Crystal record: C18H10Cl2O2Te2 (P-1)

This crystal was derived from C18H10Cl2O2S2 (P-1) by replacing S by Te.

How was it computed?
We optimised the atoms and lattice with plane-wave r2SCAN+D3(BJ) in our DFT code, keeping the symmetry. For comparison we relaxed it with the hybrid HSE06+D3 (VASP).

Computing times, on virtual CPUs of a shared AMD EPYC server
Method | k-points | One run
r2SCAN+D3(BJ) (our DFT code) | 6×3×2 | 84 s on 1 CPU
r2SCAN+D3(BJ) (VASP) | 6×3×2 | not given
r2SCAN+rVV10 (our DFT code) | 6×3×2 | 57 s on 1 CPU
TASK (VASP) | 6×3×2 | not given
HSE06+D3 (VASP) | 5×2×2 | not given
r2SCANh (our DFT code) | 3×2×1 | 77 s on 1 CPU
One run is the wall time to compute the 34-atom cell from scratch, at fixed geometry with those k-points, plus any analysis of its bands, orbitals and charges, which differs between methods. Semilocal runs correct the energies, forces and stresses of HSE06+D3 (VASP) for a coarse k-mesh, and a single run's time leaves them out.

Spin-orbit coupling is left out of the properties listed below, though the crystal holds Te. The formation energy's elemental references include diamond-cubic C. HSE06+D3 (VASP): In tests on layered crystals, this functional mostly had a layer's own lattice within 1%, but put the layers 2 to 3% too far apart. The HSE06+D3 k-mesh is coarse, which can put its gap about 0.05 eV off.

What does the calculation predict?
Property | r2SCAN+D3(BJ) | HSE06+D3
Band gap (eV) | 1.01 | 1.56
Formation energy (eV/atom) | −0.098 | n/a
Volume per atom (Å³) | 12.04 | 12.53
Harmonic-mean electron mass (m_e) | 3.007 | n/a

In r2SCAN+D3(BJ) the gap is nearly direct; the valence edge is mainly Te p; the conduction edge is mainly C p and O p. The machine-learned potential MACE-MPA-0+D3(BJ) has no result, as it relaxes the crystal to another structure.

Where are the atoms?
Triclinic, P-1 (No. 2), with a = 4.048 Å, b = 8.998 Å, c = 11.377 Å, α = 83.3°, β = 87.9°, γ = 84.1°
H 2i (0.627, 0.010, 0.4004), 2i (0.250, 0.469, 0.5969), 2i (0.576, 0.412, 0.2527), 2i (0.581, 0.514, 0.1098), 2i (0.202, 0.494, 0.1843)
C 2i (0.417, 0.088, 0.6407), 2i (0.085, 0.979, 0.0502), 2i (0.492, 0.650, 0.2530), 2i (0.181, 0.820, 0.0906), 2i (0.304, 0.231, 0.5890), 2i (0.585, 0.078, 0.7457), 2i (0.366, 0.793, 0.2007), 2i (0.346, 0.360, 0.6400), 2i (0.461, 0.509, 0.1974)
O 2i (0.100, 0.721, 0.0329)
Te 2i (0.216, 0.129, 0.1596)
Cl 2i (0.108, 0.248, 0.4539)